Tetragonal MgLaPd2Al from first principles

This crystal was modelled from MgLaPd2Ga (I-4m2) by replacing Ga by Al.

Method
The geometry is from r2SCAN (our DFT code, 500 eV cutoff) under symmetry constraints. Values from the hybrid HSE06 (our DFT code) follow a separate relaxation.

Computing times, on virtual CPUs of a shared AMD EPYC server
Method | k-points | One run
r2SCAN (our DFT code) | 9×9×9 | 56 s on 1 CPU
TM (VASP) | 9×9×9 | not given
MS2 (VASP) | 9×9×9 | not given
HSE06 (our DFT code) | 7×7×7 | 52 s on 4 CPUs
One run is the wall time to compute the 5-atom cell from scratch, at fixed geometry with those k-points, plus any analysis of its bands, orbitals and charges, which differs between methods.

The plasma energy is the unscreened one, from the bands' slopes on the Fermi surface, which was sampled on a fine grid of its own, and not on the k-mesh. It is not the plasmon's energy, which is shifted by transitions between bands. Among metals that have been measured, Drude fits to optical data mostly come within 10% of such values for simple and noble metals. They are up to about 40% lower for transition metals and their compounds, and lower still for strongly correlated ones. The mean over directions is a root mean square. The resistivity is only the part that phonons cause in a perfect, ordered crystal, by the Boltzmann equation with harmonic phonons and no thermal expansion. In tests, half of 74 compounds measured 1.1 to 2 times r2SCAN's value, or 1.2 to 2.1 times PBEsol's, in part from their defects. A quarter measured more, carbides often several times as much, and a few about a third less than was computed. The mean over directions is the inverse of the mean conductivity, and is near a polycrystal's value. HSE06 tends to make a metal's bands too wide and its moments too large, so a GGA is often nearer to measurement.

Properties
Property | r2SCAN | HSE06
Formation energy (eV/atom) | −0.760 | −0.854
Volume per atom (Å³) | 20.57 | 20.71
Resistivity from phonons at 300 K (mean over directions), in μΩ cm | 21.6 | n/a
Drude plasma energy (mean over directions), in eV | 4.81 | n/a

It has no band gap in r2SCAN. It has none in HSE06 either.

Stability
At 0 K, r2SCAN finds no imaginary vibration in a supercell of 135 atoms.

Structure
data_MgLaPd2Al
_symmetry_space_group_name_H-M 'I-4m2'
_symmetry_Int_Tables_number 119
_cell_length_a 4.183
_cell_length_b 4.183
_cell_length_c 11.755
_cell_angle_alpha 90
_cell_angle_beta 90
_cell_angle_gamma 90
loop_
_atom_site_label
_atom_site_fract_x
_atom_site_fract_y
_atom_site_fract_z
Mg1 0.5 0 0.25
Al1 0 0.5 0.25
Pd1 0 0 0.3826
La1 0 0 0